Relaxed structures: MgCd4O5

Films of MgCd4O5 were cut with (001) or (110) faces. Each has the bulk's composition, and bare surfaces. Indices refer to the conventional cell of the ordered crystal (I4/mmm). On the cubic axes of the simpler crystal in which Mg and Cd aren't told apart, (001) is of the type {100} and (110) is of the type {100}. The in-plane lattice was held at the bulk's, and all atoms relaxed.

The (001) surface of MgCd4O5 (I4/mmm), 11.5 Å film, relaxed in HSE06:
10
Lattice="3.2794 0 0 0 3.2794 0 0 0 22.1889" pbc="T T F"
O 0 0 6.503
Cd 1.64 1.64 6.55
Cd 0 0 8.859
O 1.64 1.64 8.958
O 0 0 11.094
Mg 1.64 1.64 11.094
O 1.64 1.64 13.231
Cd 0 0 13.329
Cd 1.64 1.64 15.639
O 0 0 15.686

The (001) surface of MgCd4O5 (I4/mmm), 11.5 Å film, relaxed in PBEsol:
10
Lattice="3.2718 0 0 0 3.2718 0 0 0 22.1889" pbc="T T F"
O 0 0 6.507
Cd 1.636 1.636 6.558
Cd 0 0 8.849
O 1.636 1.636 8.959
O 0 0 11.094
Mg 1.636 1.636 11.094
O 1.636 1.636 13.23
Cd 0 0 13.339
Cd 1.636 1.636 15.631
O 0 0 15.682

The (001) surface of MgCd4O5 (I4/mmm), 11.5 Å film, relaxed in r2SCAN:
10
Lattice="3.2809 0 0 0 3.2809 0 0 0 22.1889" pbc="T T F"
O 0 0 6.497
Cd 1.64 1.64 6.546
Cd 0 0 8.851
O 1.64 1.64 8.959
O 0 0 11.094
Mg 1.64 1.64 11.094
O 1.64 1.64 13.23
Cd 0 0 13.338
Cd 1.64 1.64 15.643
O 0 0 15.692
